Relaxed structures: Si2CN4

A uniaxial stress strained Si2CN4 along [100]. Positive strain is tensile. The atoms and the rest of the lattice relaxed, so that the only stress is the imposed one.

Si2CN4 (Aea2), relaxed in HISS:
{"group": "Aea2", "cell": {"a": 5.461, "b": 13.834, "c": 4.837}, "sites": [["C", "4a", 0, 0, 0.0468], ["N", "8b", 0.0352, 0.085, 0.0508], ["N", "8b", 0.127, 0.2296, 0.6572], ["Si", "8b", 0.0981, 0.2028, 0.0015]]}

Si2CN4 (Aea2), -2.4% uniaxial strain along [100], relaxed in HSE06:
{"group": "Aea2", "cell": {"a": 5.353, "b": 13.98, "c": 4.864}, "sites": [["C", "4a", 0, 0, 0.0483], ["N", "8b", 0.0202, 0.0854, 0.0538], ["N", "8b", 0.1246, 0.2265, 0.6552], ["Si", "8b", 0.0943, 0.2013, 0.9998]]}

Si2CN4 (Aea2), -2.4% uniaxial strain along [100], relaxed in PBEsol:
{"group": "Aea2", "cell": {"a": 5.369, "b": 14.048, "c": 4.87}, "sites": [["C", "4a", 0, 0, 0.0496], ["N", "8b", 0.0191, 0.0857, 0.0558], ["N", "8b", 0.1239, 0.2259, 0.6534], ["Si", "8b", 0.0939, 0.2011, 0.9989]]}

Si2CN4 (Aea2), -2.4% uniaxial strain along [100], relaxed in r2SCAN:
{"group": "Aea2", "cell": {"a": 5.337, "b": 13.992, "c": 4.854}, "sites": [["C", "4a", 0, 0, 0.0502], ["N", "8b", 0.0147, 0.0858, 0.0568], ["N", "8b", 0.1233, 0.2253, 0.6526], ["Si", "8b", 0.0935, 0.201, 0.9984]]}

Si2CN4 (Aea2), -2.4% uniaxial strain along [100], relaxed in r2SCAN+rVV10:
{"group": "Aea2", "cell": {"a": 5.31, "b": 13.986, "c": 4.836}, "sites": [["C", "4a", 0, 0, 0.0527], ["N", "8b", 0.0089, 0.086, 0.0599], ["N", "8b", 0.1221, 0.2239, 0.6498], ["Si", "8b", 0.0924, 0.2005, 0.9969]]}

Si2CN4 (Aea2), -2.4% uniaxial strain along [100], relaxed in HISS:
{"group": "Aea2", "cell": {"a": 5.33, "b": 13.917, "c": 4.843}, "sites": [["C", "4a", 0, 0, 0.048], ["N", "8b", 0.0228, 0.0851, 0.0524], ["N", "8b", 0.125, 0.2271, 0.6563], ["Si", "8b", 0.0947, 0.2015, 0.0003]]}

Si2CN4 (Aea2), -1.2% uniaxial strain along [100], relaxed in HSE06:
{"group": "Aea2", "cell": {"a": 5.419, "b": 13.943, "c": 4.862}, "sites": [["C", "4a", 0, 0, 0.0476], ["N", "8b", 0.0269, 0.0853, 0.0529], ["N", "8b", 0.1258, 0.2279, 0.6558], ["Si", "8b", 0.0961, 0.202, 0.0004]]}

Si2CN4 (Aea2), -1.2% uniaxial strain along [100], relaxed in PBEsol:
{"group": "Aea2", "cell": {"a": 5.435, "b": 14.014, "c": 4.868}, "sites": [["C", "4a", 0, 0, 0.0488], ["N", "8b", 0.0266, 0.0856, 0.0547], ["N", "8b", 0.1252, 0.2274, 0.6542], ["Si", "8b", 0.0959, 0.2018, 0.9996]]}

Si2CN4 (Aea2), -1.2% uniaxial strain along [100], relaxed in r2SCAN:
{"group": "Aea2", "cell": {"a": 5.402, "b": 13.962, "c": 4.852}, "sites": [["C", "4a", 0, 0, 0.0493], ["N", "8b", 0.0216, 0.0857, 0.0558], ["N", "8b", 0.1246, 0.2267, 0.6534], ["Si", "8b", 0.0953, 0.2017, 0.9991]]}

Si2CN4 (Aea2), -1.2% uniaxial strain along [100], relaxed in r2SCAN+rVV10:
{"group": "Aea2", "cell": {"a": 5.375, "b": 13.961, "c": 4.835}, "sites": [["C", "4a", 0, 0, 0.0517], ["N", "8b", 0.0157, 0.0859, 0.0587], ["N", "8b", 0.1235, 0.2253, 0.6507], ["Si", "8b", 0.0942, 0.2012, 0.9977]]}

Si2CN4 (Aea2), -1.2% uniaxial strain along [100], relaxed in HISS:
{"group": "Aea2", "cell": {"a": 5.396, "b": 13.878, "c": 4.841}, "sites": [["C", "4a", 0, 0, 0.0473], ["N", "8b", 0.0291, 0.0851, 0.0515], ["N", "8b", 0.1261, 0.2284, 0.6569], ["Si", "8b", 0.0964, 0.2022, 0.0009]]}

Si2CN4 (Aea2), +1.2% uniaxial strain along [100], relaxed in HSE06:
{"group": "Aea2", "cell": {"a": 5.551, "b": 13.852, "c": 4.854}, "sites": [["C", "4a", 0, 0, 0.0467], ["N", "8b", 0.04, 0.085, 0.0515], ["N", "8b", 0.1275, 0.2304, 0.6566], ["Si", "8b", 0.0995, 0.2033, 0.0015]]}

Si2CN4 (Aea2), +1.2% uniaxial strain along [100], relaxed in PBEsol:
{"group": "Aea2", "cell": {"a": 5.567, "b": 13.922, "c": 4.862}, "sites": [["C", "4a", 0, 0, 0.0476], ["N", "8b", 0.0409, 0.0852, 0.0529], ["N", "8b", 0.1271, 0.2303, 0.6553], ["Si", "8b", 0.0995, 0.2031, 0.0009]]}

Si2CN4 (Aea2), +1.2% uniaxial strain along [100], relaxed in r2SCAN:
{"group": "Aea2", "cell": {"a": 5.534, "b": 13.882, "c": 4.847}, "sites": [["C", "4a", 0, 0, 0.048], ["N", "8b", 0.0356, 0.0854, 0.0539], ["N", "8b", 0.1266, 0.2294, 0.6546], ["Si", "8b", 0.0988, 0.203, 0.0004]]}

Si2CN4 (Aea2), +1.2% uniaxial strain along [100], relaxed in r2SCAN+rVV10:
{"group": "Aea2", "cell": {"a": 5.506, "b": 13.895, "c": 4.831}, "sites": [["C", "4a", 0, 0, 0.0501], ["N", "8b", 0.0302, 0.0857, 0.0566], ["N", "8b", 0.1257, 0.2282, 0.6522], ["Si", "8b", 0.0978, 0.2025, 0.9991]]}

Si2CN4 (Aea2), +1.2% uniaxial strain along [100], relaxed in HISS:
{"group": "Aea2", "cell": {"a": 5.527, "b": 13.784, "c": 4.832}, "sites": [["C", "4a", 0, 0, 0.0465], ["N", "8b", 0.0411, 0.0848, 0.0504], ["N", "8b", 0.1277, 0.2308, 0.6574], ["Si", "8b", 0.0998, 0.2034, 0.002]]}

Si2CN4 (Aea2), +2.4% uniaxial strain along [100], relaxed in HSE06:
{"group": "Aea2", "cell": {"a": 5.617, "b": 13.799, "c": 4.848}, "sites": [["C", "4a", 0, 0, 0.0465], ["N", "8b", 0.046, 0.0848, 0.0512], ["N", "8b", 0.1281, 0.2316, 0.6566], ["Si", "8b", 0.1011, 0.2039, 0.0019]]}

Si2CN4 (Aea2), +2.4% uniaxial strain along [100], relaxed in PBEsol:
{"group": "Aea2", "cell": {"a": 5.633, "b": 13.866, "c": 4.856}, "sites": [["C", "4a", 0, 0, 0.0474], ["N", "8b", 0.0474, 0.085, 0.0525], ["N", "8b", 0.1278, 0.2315, 0.6554], ["Si", "8b", 0.1012, 0.2037, 0.0013]]}

Si2CN4 (Aea2), +2.4% uniaxial strain along [100], relaxed in r2SCAN:
{"group": "Aea2", "cell": {"a": 5.599, "b": 13.833, "c": 4.843}, "sites": [["C", "4a", 0, 0, 0.0477], ["N", "8b", 0.0424, 0.0852, 0.0533], ["N", "8b", 0.1273, 0.2307, 0.6549], ["Si", "8b", 0.1005, 0.2036, 0.0009]]}

Si2CN4 (Aea2), +2.4% uniaxial strain along [100], relaxed in r2SCAN+rVV10:
{"group": "Aea2", "cell": {"a": 5.571, "b": 13.851, "c": 4.828}, "sites": [["C", "4a", 0, 0, 0.0495], ["N", "8b", 0.0376, 0.0854, 0.0557], ["N", "8b", 0.1266, 0.2296, 0.6528], ["Si", "8b", 0.0996, 0.2032, 0.9997]]}

Si2CN4 (Aea2), +2.4% uniaxial strain along [100], relaxed in HISS:
{"group": "Aea2", "cell": {"a": 5.592, "b": 13.731, "c": 4.826}, "sites": [["C", "4a", 0, 0, 0.0465], ["N", "8b", 0.0466, 0.0846, 0.0502], ["N", "8b", 0.1282, 0.2319, 0.6573], ["Si", "8b", 0.1013, 0.204, 0.0023]]}

Si2CN4 (Aea2), +2.4% uniaxial strain along [100], other dimensions held, relaxed in HSE06:
{"group": "Aea2", "cell": {"a": 5.617, "b": 13.901, "c": 4.858}, "sites": [["C", "4a", 0, 0, 0.0452], ["N", "8b", 0.0435, 0.0846, 0.0495], ["N", "8b", 0.1286, 0.2315, 0.6579], ["Si", "8b", 0.1, 0.2034, 0.003]]}

Si2CN4 (Aea2), +2.4% uniaxial strain along [100], other dimensions held, relaxed in PBEsol:
{"group": "Aea2", "cell": {"a": 5.633, "b": 13.971, "c": 4.865}, "sites": [["C", "4a", 0, 0, 0.046], ["N", "8b", 0.0446, 0.0848, 0.0506], ["N", "8b", 0.1284, 0.2314, 0.6568], ["Si", "8b", 0.1, 0.2033, 0.0025]]}

Si2CN4 (Aea2), +2.4% uniaxial strain along [100], other dimensions held, relaxed in r2SCAN:
{"group": "Aea2", "cell": {"a": 5.599, "b": 13.926, "c": 4.85}, "sites": [["C", "4a", 0, 0, 0.0464], ["N", "8b", 0.0407, 0.0849, 0.0516], ["N", "8b", 0.1279, 0.2307, 0.6562], ["Si", "8b", 0.0995, 0.2032, 0.002]]}

Si2CN4 (Aea2), +2.4% uniaxial strain along [100], other dimensions held, relaxed in r2SCAN+rVV10:
{"group": "Aea2", "cell": {"a": 5.571, "b": 13.933, "c": 4.833}, "sites": [["C", "4a", 0, 0, 0.0482], ["N", "8b", 0.037, 0.0852, 0.0539], ["N", "8b", 0.1271, 0.2297, 0.6541], ["Si", "8b", 0.0987, 0.2028, 0.0008]]}

Si2CN4 (Aea2), +2.4% uniaxial strain along [100], other dimensions held, relaxed in HISS:
{"group": "Aea2", "cell": {"a": 5.592, "b": 13.834, "c": 4.837}, "sites": [["C", "4a", 0, 0, 0.0451], ["N", "8b", 0.0441, 0.0844, 0.0485], ["N", "8b", 0.1287, 0.2317, 0.6586], ["Si", "8b", 0.1002, 0.2036, 0.0034]]}
